Crystal record: Al4AsSb3 (R3m)

Al4AsSb3 was derived from In4AsSb3 (R3m; itself made from InSb by substitution) by replacing In by Al.

Method
We optimised the atoms and lattice with plane-wave PBEsol in VASP, keeping the symmetry. We then ran LAK (VASP) on the result. For comparison we relaxed it with the machine-learned potential SevenNet-0.

Computing times, on virtual CPUs of a shared server
Method | k-points | One run
PBEsol (VASP) | 10×10×10 | 4.4 min on 1 CPU
LAK (VASP) | 10×10×10 | 6.1 min on 4 CPUs
SevenNet-0 | n/a | under 1 s on 1 CPU
One run is the wall time to compute the 8-atom cell from scratch, at fixed geometry with those k-points, plus any analysis of its bands, orbitals and charges, which differs between methods.

Structure
The crystal is trigonal (R3m). Its primitive cell in POSCAR format:
Al4AsSb3
1.0
-2.1386 3.7041 0
2.1386 3.7041 0
0 2.4694 -13.9845
As Al Sb
1 4 3
Direct
0.6872 0.6872 0.9383
0.0038 0.0038 0.9887
0.2512 0.2512 0.2465
0.4987 0.4987 0.5039
0.7461 0.7461 0.7617
0.9402 0.9402 0.1795
0.1877 0.1877 0.437
0.4352 0.4352 0.6944

Stability
At 0 K, PBEsol finds no imaginary vibration at the zone centre.

Properties
Property | PBEsol | SevenNet-0 | LAK
Band gap (eV) | 0.39 | n/a | 1.03
Formation energy (eV/atom) | −0.165 | −0.245 | n/a
Volume per atom (Å³) | 27.69 | 28.45 | n/a
Bulk modulus (GPa) | 57 | 52 | n/a
Harmonic-mean electron mass (m_e) | 0.103 | n/a | n/a
Harmonic-mean hole mass (m_e) | 0.18 | n/a | n/a
Shear modulus (GPa) | 30 | 20 | n/a
Highest TO phonon at Γ (cm⁻¹) | 353 | 309 | n/a

In PBEsol the gap is direct; the valence edge is mainly Sb p; the conduction edge is mainly Al s and As s.